Relaxed structures: K2TaNbO6

In K2TaNbO6, every K atom was replaced by Li, Na or Rb. Each began in the structure of K2TaNbO6, and the atoms and the lattice relaxed within its symmetry.

Li2TaNbO6 (Imm2), unstable to distortion according to a learned potential, relaxed in PBEsol (VASP):
{"group": "Imm2", "cell": {"a": 5.506, "b": 7.751, "c": 5.764}, "sites": [["Li", "4d", 0, 0.2047, 0.8874], ["Nb", "2a", 0, 0, 0.4915], ["O", "4c", 0.2348, 0, 0.7977], ["O", "4c", 0.2431, 0.5, 0.7863], ["O", "4d", 0, 0.2487, 0.5533], ["Ta", "2b", 0, 0.5, 0.5052]]}

Na2TaNbO6 (Imm2), unstable to distortion according to a learned potential, relaxed in PBEsol (VASP):
{"group": "Imm2", "cell": {"a": 5.586, "b": 7.864, "c": 5.613}, "sites": [["Na", "4d", 0, 0.2494, 0.9759], ["Nb", "2a", 0, 0, 0.4935], ["O", "4c", 0.2464, 0, 0.7659], ["O", "4c", 0.2471, 0.5, 0.7662], ["O", "4d", 0, 0.2497, 0.5211], ["Ta", "2b", 0, 0.5, 0.4942]]}

Rb2TaNbO6 (Imm2), relaxed in PBEsol (VASP):
{"group": "Imm2", "cell": {"a": 5.744, "b": 8.013, "c": 5.758}, "sites": [["Nb", "2a", 0, 0, 0.4842], ["O", "4c", 0.246, 0, 0.2634], ["O", "4c", 0.2462, 0.5, 0.2633], ["O", "4d", 0, 0.2498, 0.5124], ["Rb", "4d", 0, 0.25, 0.9991], ["Ta", "2b", 0, 0.5, 0.4854]]}

Rb2TaNbO6 (Imm2), held on the lattice of K2TaNbO6, relaxed in HSE06 (VASP):
{"group": "Imm2", "cell": {"a": 5.672, "b": 7.936, "c": 5.688}, "sites": [["Nb", "2a", 0, 0, 0.5234], ["O", "4c", 0.2466, 0, 0.7465], ["O", "4c", 0.2472, 0.5, 0.747], ["O", "4d", 0, 0.2496, 0.4975], ["Rb", "4d", 0, 0.25, 0.0091], ["Ta", "2b", 0, 0.5, 0.5224]]}

Rb2TaNbO6 (Imm2), held on the lattice of K2TaNbO6, relaxed in PBEsol (VASP):
{"group": "Imm2", "cell": {"a": 5.653, "b": 7.962, "c": 5.658}, "sites": [["Nb", "2a", 0, 0, 0.5161], ["O", "4c", 0.2491, 0, 0.7498], ["O", "4c", 0.2494, 0.5, 0.7501], ["O", "4d", 0, 0.2497, 0.4999], ["Rb", "4d", 0, 0.25, 0.0073], ["Ta", "2b", 0, 0.5, 0.5155]]}
